Monoclinic Ba2Er2O5 from first principles

Ba2Er2O5 was modelled from Ba2Y2O5 (C2/m) by replacing Y by Er.

We optimised the atoms and lattice with plane-wave PBEsol in our DFT code, keeping the symmetry. For comparison we relaxed it with the hybrid HSE06 (our DFT code).

Computing times, on virtual CPUs of a shared AMD EPYC server
Method | k-points | One run
PBEsol (our DFT code) | 7×7×5 | 2.4 min on 1 CPU
MVS (VASP) | 7×7×5 | not given
r2SCAN+SOC (VASP) | 7×7×5 | not given
HSE06 (our DFT code) | 4×4×3 | 4.2 min on 12 CPUs
One run is the wall time to compute the 9-atom cell from scratch, at fixed geometry with those k-points, plus any analysis of its bands, orbitals and charges, which differs between methods. Semilocal runs correct the energies, forces and stresses of HSE06 (our DFT code) for a coarse k-mesh, and a single run's time leaves them out.

PBEsol: Without U the 4f levels lie too near the Fermi level. HSE06: An open 4f shell can settle in one of several states, which need not be the lowest. The HSE06 k-mesh is coarse, which can put its gap about 0.05 eV off. Bulk Ba2Er2O5 was computed with parallel spins. At its relaxed geometry under PBEsol, the lower of two antiparallel starts ends within 15 meV per magnetic atom, so the true order is left open.

data_Ba2Er2O5
_symmetry_space_group_name_H-M 'C2/m'
_symmetry_Int_Tables_number 12
_cell_length_a 12.178
_cell_length_b 4.239
_cell_length_c 6.987
_cell_angle_alpha 90
_cell_angle_beta 123.47
_cell_angle_gamma 90
loop_
_atom_site_label
_atom_site_fract_x
_atom_site_fract_y
_atom_site_fract_z
O1 0 0 0
O2 0.1126 0 0.7262
O3 0.3431 0 0.6194
Er1 0.1129 0 0.4144
Ba1 0.3704 0 0.0215

Band gap (eV): PBEsol gives 0.43, HSE06 gives 4.34
Formation energy (eV/atom): PBEsol gives −3.038
Spin moment per atom (μB): PBEsol gives 0.67, HSE06 gives 0.67
Volume per atom (Å³): PBEsol gives 16.72, HSE06 gives 17.12

r2SCAN in our DFT code has no result, as its electronic state failed the program's own checks. The hybrid DD-r2SCANH in our DFT code has no result, as it needs a permittivity, and no sound one was reached.

At 0 K, the machine-learned potential MACE-MPA-0 finds no imaginary vibration in a supercell of 72 atoms.